Relaxed structures: Hf2ZrMoO8

One point defect at a time was put into Hf2ZrMoO8: O vacancy (site 2 of 6); O vacancy (site 3 of 6); O vacancy (site 4 of 6). The perfect cell has 24 atoms. Its lattice was held, and the atoms relaxed.

A neutral O vacancy (site 2 of 6) in Hf2ZrMoO8 (Amm2), 24-atom cell, spin-polarized, relaxed in PBE (VASP):
23
Lattice="7.1403 0 0 0 -7.1648 0 -3.5702 3.5824 -5.1384" pbc="T T T"
Mo -1.593 0 -5.083
Mo 1.593 0 -5.083
O 0 -3.582 -4.089
O 3.57 0 -4.07
O 3.57 -3.582 -4.033
O -1.722 -1.673 -3.67
O 1.722 -1.673 -3.67
O -1.722 1.673 -3.67
O 1.722 1.673 -3.67
Hf 3.57 -1.729 -2.641
Hf 3.57 1.729 -2.641
Hf 0 -5.289 -2.53
Hf 0 -1.876 -2.53
O 0 0 -1.626
O 0 -3.582 -1.534
O 3.57 0 -1.524
O 3.57 -3.582 -1.357
O 1.807 -5.357 -1.1
O 5.333 -5.357 -1.1
O 1.807 -1.808 -1.1
O 5.333 -1.808 -1.1
Zr 1.799 0 -0.075
Zr 5.341 0 -0.075

A neutral O vacancy (site 3 of 6) in Hf2ZrMoO8 (Amm2), 24-atom cell, spin-polarized, relaxed in PBE (VASP):
23
Lattice="7.1403 0 0 0 -7.1648 0 -3.5702 3.5824 -5.1384" pbc="T T T"
Zr -1.771 -3.582 -5.08
Zr 1.771 -3.582 -5.08
O -1.763 -1.774 -4.055
O 1.763 -1.774 -4.055
O -1.763 1.774 -4.055
O 1.763 1.774 -4.055
O 0 0 -3.798
O 0 -3.582 -3.631
O 3.57 0 -3.621
O 3.57 -3.582 -3.53
Hf 3.57 -1.707 -2.625
Hf 3.57 1.707 -2.625
Hf 0 -5.312 -2.514
Hf 0 -1.853 -2.514
O 1.849 -5.255 -1.485
O 5.292 -5.255 -1.485
O 1.849 -1.91 -1.485
O 5.292 -1.91 -1.485
O 0 -3.582 -1.085
O 0 0 -1.122
O 3.57 0 -1.066
Mo 1.977 -3.582 -0.071
Mo 5.163 -3.582 -0.071

A neutral O vacancy (site 4 of 6) in Hf2ZrMoO8 (Amm2), 24-atom cell, spin-polarized, relaxed in PBE (VASP):
23
Lattice="7.1403 0 0 0 -7.1648 0 -3.5702 3.5824 -5.1384" pbc="T T T"
Zr 1.785 -3.543 -5.066
Zr -1.785 -3.57 -5.049
O -0.083 -3.635 -3.937
O 3.653 -3.635 -3.937
O 0.107 -0.041 -3.941
O 3.463 -0.041 -3.941
O 1.785 -1.986 -3.771
O -1.785 1.634 -3.788
O 1.785 1.854 -3.818
O -1.785 -1.899 -3.201
Hf 0.117 -1.771 -2.597
Hf 3.454 -1.771 -2.597
Hf -0.057 1.737 -2.582
Hf 3.627 1.737 -2.582
O -0.335 -0.073 -1.426
O 3.905 -0.073 -1.426
O 0.078 -3.467 -1.347
O 3.492 -3.467 -1.347
O 1.785 -1.416 -1.323
O 1.785 -5.489 -1.188
O 5.355 -5.166 -1.237
Mo 5.355 -3.461 -0.066
Mo 1.785 -3.627 -0.013
